Cubic V6Co7Ge16 from first principles

The starting structure is that of Hf6Co7Ga16 (Fm-3m), with Hf replaced by V, and Ga replaced by Ge.

VASP relaxed the atoms and the lattice in PBE, with PBE PAW potentials (V_pv, Co, Ge_d), a 520 eV cutoff, Gaussian smearing of 0.1 eV and 4×4×4 k-points along the computed cell's own vectors. The spins are collinear and spin–orbit coupling is left out, so no moment has an orbital part. An atom's moment is the part within a sphere round it, so the atoms' moments needn't add up to the cell's. In a test, such moments on V to Ni lay typically 0.2 to 0.4 μB from measured ordered moments.

Computing times, on virtual CPUs of a shared Intel Xeon server
Method | k-points | Work | Runs | Total CPU time
PBE (VASP) | 4×4×4 | 1 cell of 29 atoms, relaxed | 9 | 20 h
A total includes any relaxation, mostly from another method's geometry, and further runs for band edges, spin states, other properties or references, whose cells and meshes can differ.

The PBE formation energy is against the pure elements, each relaxed by the same method, and has no fitted corrections. In a test on known compounds, such values lay typically 0.05 eV per atom from measured enthalpies, and over 0.18 in one case of ten. It doesn't show whether the crystal is stable against other compounds.

The crystal is cubic, Fm-3m (No. 225), with a = 11.840 Å. These and the sites are of the conventional cell, and the computed one has 29 atoms.

Element | Site | Position | Spin moment in PBE (μB)
V | 24e | 0, 0, 0.2618 | 1.36
Co | 4a | 0, 0, 0 | −0.48
Co | 24d | 0, 1/4, 1/4 | −0.10
Ge | 32f | 0.1260, 0.1260, 0.1260 | −0.02
Ge | 32f | 0.1382, 0.1382, 0.3618 | −0.02

Property | Method and value
Net spin moment of the 29-atom cell | PBE gives 7.58 μB
Formation energy | PBE gives −0.010 eV/atom
Volume | PBE gives 14.31 Å³ per atom

In PBE the state given has antiparallel spins that don't cancel, and no gap or one of under 0.1 eV. Its spins started with sizes of 2.5 μB on V and 2.5 μB on Co. The crystal was first relaxed from a start with parallel spins, and two other patterns of signs were then tried at that geometry. Both ended with much the same moments as the first. An order that wasn't tried may lie lower. The relaxation kept the symmetry of the atoms and their starting spins. Any distortions of under 0.02 Å were then averaged out.